Relaxed structures: HfHgGa2

In HfHgGa2, a fraction x of the Hg atoms was replaced by Cd. Every composition used one cell of 12 atoms with 3 of these sites, and the atoms and the lattice relaxed.

HfHgGa2 (C2/m), relaxed in r2SCAN (VASP):
{"group": "C2/m", "cell": {"a": 6.014, "b": 6.013, "c": 4.006, "beta": 90.21}, "sites": [["Ga", "4f", 0.25, 0.25, 0.5], ["Hf", "2a", 0, 0, 0], ["Hg", "2b", 0, 0.5, 0]]}

HfHgGa2 (C2/m), relaxed in PBEsol (GPAW):
{"group": "C2/m", "cell": {"a": 5.995, "b": 5.993, "c": 3.986, "beta": 90.2}, "sites": [["Ga", "4f", 0.25, 0.25, 0.5], ["Hf", "2a", 0, 0, 0], ["Hg", "2b", 0, 0.5, 0]]}

Hf3CdHg2Ga6 (C2/m), relaxed in PBEsol (GPAW):
{"group": "C2/m", "cell": {"a": 9.973, "b": 5.981, "c": 7.175, "beta": 93.28}, "sites": [["Cd", "2c", 0, 0, 0.5], ["Ga", "4f", 0.25, 0.25, 0.5], ["Ga", "8j", 0.0829, 0.2488, 0.8313], ["Hf", "2d", 0, 0.5, 0.5], ["Hf", "4i", 0.1664, 0, 0.1667], ["Hg", "4i", 0.1668, 0.5, 0.1646]]}

Hf3Cd2HgGa6 (C2/m), relaxed in PBEsol (GPAW):
{"group": "C2/m", "cell": {"a": 9.966, "b": 5.965, "c": 7.162, "beta": 93.21}, "sites": [["Cd", "4i", 0.1672, 0, 0.6684], ["Ga", "4e", 0.25, 0.25, 0], ["Ga", "8j", 0.0834, 0.2483, 0.3355], ["Hf", "2a", 0, 0, 0], ["Hf", "4i", 0.1667, 0.5, 0.6669], ["Hg", "2b", 0, 0.5, 0]]}

HfCdGa2 (C2/m), relaxed in r2SCAN (VASP):
{"group": "C2/m", "cell": {"a": 5.987, "b": 5.984, "c": 3.995, "beta": 90.17}, "sites": [["Cd", "2b", 0, 0.5, 0], ["Ga", "4f", 0.25, 0.25, 0.5], ["Hf", "2a", 0, 0, 0]]}

HfCdGa2 (C2/m), relaxed in PBEsol (GPAW):
{"group": "C2/m", "cell": {"a": 5.955, "b": 5.952, "c": 3.977, "beta": 90.16}, "sites": [["Cd", "2b", 0, 0.5, 0], ["Ga", "4f", 0.25, 0.25, 0.5], ["Hf", "2a", 0, 0, 0]]}
